Computed properties of VW2 (Fmmm)

The starting structure is that of W (Im-3m), with 1/3 of the W replaced by V in one ordered arrangement.

How was it computed?
The geometry is from PBEsol (VASP, 500 eV cutoff) under symmetry constraints. Values from the machine-learned potential PET-OMAD-S follow a separate relaxation.

Computing times, on virtual CPUs of a shared server
Method | k-points | One run
PBEsol (VASP) | 15×15×15 | 4 min on 1 CPU
PET-OMAD-S | n/a | under 1 s on 1 CPU
One run is the wall time to compute the 3-atom cell from scratch, at fixed geometry with those k-points, plus any analysis of its bands, orbitals and charges, which differs between methods.

The density of states is a broadened average over interpolated bands, and can be 20% or more from the value at the Fermi level itself. The Fermi velocity is from interpolated bands, which at times puts it 10 to 20% too low.

Where are the atoms?
{"space_group": "Fmmm (No. 69)", "abc_angstrom": [3.098, 4.428, 12.973], "angles": [90, 90, 90], "sites": [["V", "4b", 0, 0, 0.5], ["W", "8i", 0, 0, 0.1635]]}

What is known of its stability?
At 0 K, PET-OMAD-S finds no imaginary vibration in a supercell of 48 atoms.

What does the calculation predict?
Property | Method and value
Formation energy (eV/atom) | PBEsol gives −0.068, PET-OMAD-S gives −0.053
Volume per atom (Å³) | PBEsol gives 14.83, PET-OMAD-S gives 14.86
Bulk modulus (GPa) | PET-OMAD-S gives 255
Density of states at E_F (states/eV per atom) | PBEsol gives 0.54
Mean Fermi velocity (10⁵ m/s) | PBEsol gives 6.4

It has no band gap in PBEsol, and the states at the Fermi level are mainly V d and W d.